Crystal record: Ru2RhPt (I4/mmm)

The starting structure is that of Rh (Fm-3m), with 1/2 of the Rh replaced by Ru and 1/4 of the Rh replaced by Pt in one ordered arrangement.

The DFT code relaxed the cell in PBEsol, with the DFT code's soft PAW datasets, plane waves to 420 eV, Gaussian smearing of 0.1 eV. A copy was also relaxed with the machine-learned potential SevenNet-l3i5.

Computing times, on virtual CPUs of a shared Intel Xeon (Granite Rapids) server
Method | k-points | One run
PBEsol | 14×14×14 | 88 s on 1 CPU
r2SCAN | 14×14×14 | 1.7 min on 1 CPU
SevenNet-l3i5 | n/a | under 1 s on 1 CPU
One run is the wall time to compute the 4-atom cell from scratch, at fixed geometry with those k-points, plus any analysis of its bands, orbitals and charges, which differs between methods.

The plasma energy is the unscreened one, from the bands' slopes on the Fermi surface, which was sampled on a fine grid of its own, and not on the k-mesh. It is not the plasmon's energy, which is shifted by transitions between bands. Among metals that have been measured, Drude fits to optical data mostly come within 10% of such values for simple and noble metals. They are up to about 40% lower for transition metals and their compounds, and lower still for strongly correlated ones. The mean over directions is a root mean square. Spin-orbit coupling can matter with Pt: in tests on metals with 5d elements, it lowered the plasma energy by 5% typically and 17% at most. The resistivity is only the part that phonons cause in a perfect, ordered crystal, by the Boltzmann equation with harmonic phonons and no thermal expansion. In tests, half of 39 compounds measured 1.2 to 2 times PBEsol's, in part from their defects. A third measured more, carbides often several times as much, and a few somewhat less. Spin-orbit coupling is left out, and can matter with Pt: in tests with Ta, W, Re, Ir and Pt, leaving it out put the resistivity 4 to 36% low. The mean over directions is the inverse of the mean conductivity, and is near a polycrystal's value.

Property | Method and value
Formation energy (eV/atom) | PBEsol gives 0.046, SevenNet-l3i5 gives 0.043
Volume per atom (Å³) | PBEsol gives 13.76, SevenNet-l3i5 gives 14.46
Resistivity from phonons at 300 K (mean over directions), in μΩ cm | PBEsol gives 7.81
Drude plasma energy (mean over directions), in eV | PBEsol gives 8.89

It has no band gap in PBEsol, and the states at the Fermi level are mainly Ru d and Rh d.

At 0 K, PBEsol finds no imaginary vibration in a supercell of 108 atoms. In PBEsol it is unstable against its elements.

The crystal is tetragonal (I4/mmm). Its primitive cell in fractional coordinates:
a, b, c = 4.685, 4.685, 4.685 Å; α, β, γ = 132.38°, 132.38°, 69.63°
Ru 0.75 0.25 0.5
Ru 0.25 0.75 0.5
Rh 0.5 0.5 0
Pt 0 0 0